Crystal record: K2GeClBr3 (Immm)

K2GeClBr3 was built from Rb2GeClBr3 (Immm) by replacing Rb by K.

HSE06: hybrid DFT (our DFT code), gave the structure
r2SCAN: meta-GGA DFT (our DFT code), relaxed for itself
MACE-MPA-0: machine-learned potential, relaxed for itself
SCAN: meta-GGA DFT (GPAW), at the HSE06 geometry

Computing times, on virtual CPUs of a shared AMD EPYC server
Method | k-points | One run
HSE06 (our DFT code) | 5×5×5 | 36 s on 4 CPUs
r2SCAN (our DFT code) | 5×5×5 | 40 s on 1 CPU
SCAN (GPAW) | 5×5×5 | not given
MACE-MPA-0 | n/a | under 1 s on 1 CPU
One run is the wall time to compute the 7-atom cell from scratch, at fixed geometry with those k-points, plus any analysis of its bands, orbitals and charges, which differs between methods.

A machine-learned potential finds that this structure, once disturbed, distorts and gains at least 19 meV per atom. The formation energy's elemental references include the Br2 molecule.

The crystal is orthorhombic (Immm). Its primitive cell in fractional coordinates:
a, b, c = 5.211, 5.45, 9.213 Å; α, β, γ = 107.2°, 106.43°, 90°
Cl 0.5 0 0
Ge 0 0 0
Br 0 0.5 0
Br 0.8337 0.8337 0.6674
Br 0.1663 0.1663 0.3326
K 0.6393 0.6393 0.2786
K 0.3607 0.3607 0.7214

K has 7 Br at 3.27 to 3.80 Å; Ge has 4 Br at 2.72 to 2.80 and 2 Cl at 2.61 Å.

At 0 K, HSE06 finds it unstable, with imaginary vibration at the zone centre (down to 118i cm⁻¹), though local-orbital rev-vdW-DF2 in the program CP2K finds no imaginary vibration at the zone centre.

Band gap (eV): HSE06 gives 1.75, r2SCAN gives 1.28, SCAN gives 1.33
Formation energy (eV/atom): HSE06 gives −1.401, r2SCAN gives −1.516, MACE-MPA-0 gives −1.435
Volume per atom (Å³): HSE06 gives 34.10, r2SCAN gives 33.38, MACE-MPA-0 gives 35.32
Harmonic-mean electron mass (m_e): r2SCAN gives 0.167
Harmonic-mean hole mass (m_e): r2SCAN gives 0.16
Highest TO phonon at Γ (cm⁻¹): HSE06 gives 130, r2SCAN gives 131, MACE-MPA-0 gives 127

In HSE06 the gap is direct.